Relaxed structures: La2SnO5

In La2SnO5, a fraction x of the Sn atoms was replaced by Pb. Every composition used one cell of 16 atoms with 2 of these sites, and the atoms and the lattice relaxed.

La2SnO5 (Pbam), relaxed in HSE06 (our DFT code):
{"group": "Pbam", "cell": {"a": 6.599, "b": 9.691, "c": 3.379}, "sites": [["La", "4g", 0.0571, 0.3319, 0], ["O", "2d", 0, 0.5, 0.5], ["O", "4g", 0.1673, 0.0743, 0], ["O", "4h", 0.1465, 0.8116, 0.5], ["Sn", "2b", 0, 0, 0.5]]}

La2SnO5 (Pbam), relaxed in PBEsol (our DFT code):
{"group": "Pbam", "cell": {"a": 6.539, "b": 9.663, "c": 3.384}, "sites": [["La", "4g", 0.0581, 0.3324, 0], ["O", "2d", 0, 0.5, 0.5], ["O", "4g", 0.1718, 0.0737, 0], ["O", "4h", 0.1469, 0.8091, 0.5], ["Sn", "2b", 0, 0, 0.5]]}

La2SnO5 (Pbam), relaxed in SCAN+rVV10 (VASP):
{"group": "Pbam", "cell": {"a": 6.566, "b": 9.696, "c": 3.385}, "sites": [["La", "4g", 0.057, 0.3324, 0], ["O", "2d", 0, 0.5, 0.5], ["O", "4g", 0.1701, 0.0735, 0], ["O", "4h", 0.1466, 0.8106, 0.5], ["Sn", "2b", 0, 0, 0.5]]}

La2SnO5 (Pbam), relaxed in HISS (our DFT code):
{"group": "Pbam", "cell": {"a": 6.574, "b": 9.669, "c": 3.368}, "sites": [["La", "4g", 0.0572, 0.3319, 0], ["O", "2d", 0, 0.5, 0.5], ["O", "4g", 0.1665, 0.0735, 0], ["O", "4h", 0.1456, 0.8129, 0.5], ["Sn", "2b", 0, 0, 0.5]]}

La4SnPbO10 (P2/m), relaxed in PBEsol (our DFT code):
{"group": "P2/m", "cell": {"a": 6.536, "b": 3.423, "c": 9.757, "beta": 90.95}, "sites": [["La", "2m", 0.0556, 0, 0.336], ["La", "2m", 0.4478, 0, 0.8299], ["O", "1e", 0.5, 0.5, 0], ["O", "1f", 0, 0.5, 0.5], ["O", "2m", 0.1774, 0, 0.0841], ["O", "2m", 0.3289, 0, 0.5713], ["O", "2n", 0.1555, 0.5, 0.8013], ["O", "2n", 0.3515, 0.5, 0.3102], ["Pb", "1b", 0, 0.5, 0], ["Sn", "1h", 0.5, 0.5, 0.5]]}

La4SnPbO10 (P2/m), relaxed in r2SCAN (our DFT code):
{"group": "P2/m", "cell": {"a": 6.599, "b": 3.435, "c": 9.816, "beta": 91.02}, "sites": [["La", "2m", 0.0556, 0, 0.3359], ["La", "2m", 0.4483, 0, 0.8297], ["O", "1e", 0.5, 0.5, 0], ["O", "1f", 0, 0.5, 0.5], ["O", "2m", 0.1749, 0, 0.0836], ["O", "2m", 0.3316, 0, 0.5708], ["O", "2n", 0.1542, 0.5, 0.8033], ["O", "2n", 0.3527, 0.5, 0.3123], ["Pb", "1b", 0, 0.5, 0], ["Sn", "1h", 0.5, 0.5, 0.5]]}

La4SnPbO10 (P2/m), relaxed in SCAN+rVV10 (VASP):
{"group": "P2/m", "cell": {"a": 6.564, "b": 3.426, "c": 9.783, "beta": 90.88}, "sites": [["La", "2m", 0.0555, 0, 0.3361], ["La", "2m", 0.4479, 0, 0.8302], ["O", "1e", 0.5, 0.5, 0], ["O", "1f", 0, 0.5, 0.5], ["O", "2m", 0.1765, 0, 0.0831], ["O", "2m", 0.3304, 0, 0.5711], ["O", "2n", 0.1548, 0.5, 0.8023], ["O", "2n", 0.3523, 0.5, 0.3116], ["Pb", "1b", 0, 0.5, 0], ["Sn", "1h", 0.5, 0.5, 0.5]]}

La4SnPbO10 (P2/m), relaxed in HISS (our DFT code):
{"group": "P2/m", "cell": {"a": 6.563, "b": 3.404, "c": 9.761, "beta": 91.05}, "sites": [["La", "2m", 0.0541, 0, 0.3352], ["La", "2m", 0.4503, 0, 0.8294], ["O", "1e", 0.5, 0.5, 0], ["O", "1f", 0, 0.5, 0.5], ["O", "2m", 0.1707, 0, 0.0832], ["O", "2m", 0.3343, 0, 0.5714], ["O", "2n", 0.1536, 0.5, 0.8068], ["O", "2n", 0.3521, 0.5, 0.3142], ["Pb", "1b", 0, 0.5, 0], ["Sn", "1h", 0.5, 0.5, 0.5]]}

La2PbO5 (Pbam), relaxed in PBEsol (our DFT code):
{"group": "Pbam", "cell": {"a": 6.53, "b": 9.842, "c": 3.463}, "sites": [["La", "4g", 0.0496, 0.3335, 0], ["O", "2d", 0, 0.5, 0.5], ["O", "4g", 0.1765, 0.0813, 0], ["O", "4h", 0.1573, 0.8024, 0.5], ["Pb", "2b", 0, 0, 0.5]]}

La2PbO5 (Pbam), relaxed in r2SCAN (our DFT code):
{"group": "Pbam", "cell": {"a": 6.589, "b": 9.904, "c": 3.478}, "sites": [["La", "4g", 0.0486, 0.3333, 0], ["O", "2d", 0, 0.5, 0.5], ["O", "4g", 0.1738, 0.081, 0], ["O", "4h", 0.1563, 0.8045, 0.5], ["Pb", "2b", 0, 0, 0.5]]}

La2PbO5 (Pbam), relaxed in SCAN+rVV10 (VASP):
{"group": "Pbam", "cell": {"a": 6.562, "b": 9.85, "c": 3.47}, "sites": [["La", "4g", 0.0504, 0.3336, 0], ["O", "2d", 0, 0.5, 0.5], ["O", "4g", 0.176, 0.0803, 0], ["O", "4h", 0.156, 0.8033, 0.5], ["Pb", "2b", 0, 0, 0.5]]}

La2PbO5 (Pbam), relaxed in HISS (our DFT code):
{"group": "Pbam", "cell": {"a": 6.552, "b": 9.844, "c": 3.443}, "sites": [["La", "4g", 0.0462, 0.3327, 0], ["O", "2d", 0, 0.5, 0.5], ["O", "4g", 0.1694, 0.0812, 0], ["O", "4h", 0.156, 0.8082, 0.5], ["Pb", "2b", 0, 0, 0.5]]}
